RbLiCoO2 (Cccm)

The starting structure is that of KNaMnO2 (Cccm), with Mn replaced by Co, K replaced by Rb, and Na replaced by Li.

VASP relaxed the atoms and the lattice in PBE+U, with PBE PAW potentials (Li_sv, O, Co, Rb_sv), a 520 eV cutoff, Gaussian smearing of 0.05 eV, U = 3.32 eV on Co d and 4×4×4 k-points along the computed cell's own vectors. r2SCAN was run once at that geometry, with no U, from the same starting spins. The spins are collinear and spin–orbit coupling is left out, so no moment has an orbital part. An atom's moment is the part within a sphere round it, so the atoms' moments needn't add up to the cell's. In a test, such moments on V to Ni lay typically 0.2 to 0.4 μB from measured ordered moments. In a test, a search of spin orders like the one below ended with antiparallel spins for three in four known antiferromagnets, and with parallel ones for seven in eight ferromagnets.

Computing times, on virtual CPUs of a shared server
Method | k-points | Work | Runs | Total CPU time
PBE+U (VASP) | 4×4×4 | 1 cell of 20 atoms, relaxed | 6 | 2.2 h
r2SCAN (VASP) | 4×4×4 | 1 cell of 20 atoms, fixed geometry | 1 | 40 min
A total includes any relaxation, mostly from another method's geometry, and further runs for band edges, spin states, other properties or references, whose cells and meshes can differ.

The PBE+U formation energy is against the pure elements, each relaxed by the same method but with no U on Co. It includes the fitted corrections of Wang et al. (2021) that the Materials Project uses: −0.687 eV for each O and −1.638 eV for each Co. In a test on known compounds, such values lay typically 0.05 eV per atom from measured enthalpies, and over 0.18 in one case of ten. It doesn't show whether the crystal is stable against other compounds.

The crystal is orthorhombic (Cccm). Its 20-atom cell in extended XYZ format, in Å:
20
Lattice="4.6684 -4.5866 0 4.6684 4.5866 0 0 0 6.6359" pbc="T T T"
Li 8.083 0 4.977
Li 1.254 0 4.977
Li 8.083 0 1.659
Li 1.254 0 1.659
O 4.668 2.999 1.659
O 4.668 2.999 4.977
O 4.668 -2.999 4.977
O 4.668 -2.999 1.659
O 6.814 0.772 0
O 2.523 -0.772 0
O 6.814 -0.772 3.318
O 2.523 0.772 3.318
Co 5.684 2.553 0
Co 5.684 -2.553 3.318
Co 3.653 -2.553 0
Co 3.653 2.553 3.318
Rb 2.334 -2.293 3.318
Rb 2.334 2.293 0
Rb 4.668 0 4.977
Rb 4.668 0 1.659

Spin moments in μB, in the same order of atoms:
PBE+U: 0.00 0.00 0.00 0.00 0.00 0.00 0.00 0.00 −0.03 0.03 −0.03 0.03 2.57 2.57 −2.57 −2.57 0.00 0.00 0.00 0.00
r2SCAN: 0.00 0.00 0.00 0.00 0.00 0.00 0.00 0.00 −0.04 0.04 −0.04 0.04 2.49 2.49 −2.49 −2.49 0.00 0.00 0.00 0.00

Property | Method and value
Net spin moment of the 20-atom cell | PBE+U gives 0.00 μB, r2SCAN gives 0.00 μB
Formation energy | PBE+U gives −1.543 eV/atom
Volume | PBE+U gives 14.21 Å³ per atom

In PBE+U the state given has antiparallel spins that cancel, and a gap at the computed k-points. Its spins started with sizes of 4 μB on Co. The crystal was first relaxed from a start with parallel spins, and two other patterns of signs were then tried at that geometry. The lower lay 52 meV per atom of Co below the first state, so it was relaxed in its turn and is the one given. The first had parallel spins, with a net moment of 12.00 μB for this cell. An order that wasn't tried may lie lower. The relaxation kept the symmetry of the atoms and their starting spins. Any distortions of under 0.02 Å were then averaged out.